Orthorhombic Co2TcO4 from first principles

The starting structure is Materials Project mp-36069.

Method
VASP relaxed the atoms and the lattice in PBE+U, with PBE PAW potentials (O, Co, Tc_pv), a 520 eV cutoff, Gaussian smearing of 0.05 eV, U = 3.32 eV on Co d and 5×5×5 k-points along the computed cell's own vectors. r2SCAN was run once at that geometry, with no U, from the same starting spins. The spins are collinear and spin–orbit coupling is left out, so no moment has an orbital part. An atom's moment is the part within a sphere round it, so the atoms' moments needn't add up to the cell's. In a test, such moments on V to Ni lay typically 0.2 to 0.4 μB from measured ordered moments. In a test, a search of spin orders like the one below ended with antiparallel spins for three in four known antiferromagnets, and with parallel ones for seven in eight ferromagnets.

Computing times, on virtual CPUs of a shared Intel Xeon server
Method | k-points | Work | Runs | Total CPU time
PBE+U (VASP) | 5×5×5 | 1 cell of 14 atoms, relaxed | 11 | 4 h
r2SCAN (VASP) | 5×5×5 | 1 cell of 14 atoms, fixed geometry | 1 | 35 min
A total includes any relaxation, mostly from another method's geometry, and further runs for band edges, spin states, other properties or references, whose cells and meshes can differ.

In a metal, r2SCAN tends to overstate moments. The PBE+U formation energy is against the pure elements, each relaxed by the same method but with no U on Co. It includes the fitted corrections of Wang et al. (2021) that the Materials Project uses: −0.687 eV for each O and −1.638 eV for each Co. In a test on known compounds, such values lay typically 0.05 eV per atom from measured enthalpies, and over 0.18 in one case of ten. It doesn't show whether the crystal is stable against other compounds.

Structure
The crystal is orthorhombic, Imma (No. 74), with a = 5.986 Å, b = 6.118 Å, c = 8.655 Å. These and the sites are of the conventional cell, and the computed one has 14 atoms.

Element | Site | Position | Spin moment in PBE+U (μB) | Spin moment in r2SCAN (μB)
O | 8i | 0.2725, 1/4, 0.0019 | 0.09 | 0.08
O | 8h | 0, 0.0146, 0.7330 | 0.10 | 0.11
Co | 4e | 0, 1/4, 0.1380 | −2.58 | −2.52
Co | 4d | 1/4, 1/4, 3/4 | 2.72 | 2.68
Tc | 4b | 0, 0, 1/2 | 2.30 | 2.37

Results
Property | Method and value
Net spin moment of the 14-atom cell | PBE+U gives 5.88 μB, r2SCAN gives 5.96 μB
Formation energy | PBE+U gives −1.536 eV/atom
Volume | PBE+U gives 11.32 Å³ per atom

In PBE+U the state given has antiparallel spins that don't cancel, and no gap or one of under 0.1 eV. Its spins started with sizes of 4 μB on Co and 2 μB on Tc. The crystal was first relaxed from a start with parallel spins, and two other patterns of signs were then tried at that geometry. The lower lay 95 meV per atom of Co or Tc below the first state, so it was relaxed in its turn and is the one given. The first had parallel spins, with a net moment of 17.88 μB for this cell. An order that wasn't tried may lie lower. The relaxation kept the symmetry of the atoms and their starting spins. Any distortions of under 0.02 Å were then averaged out.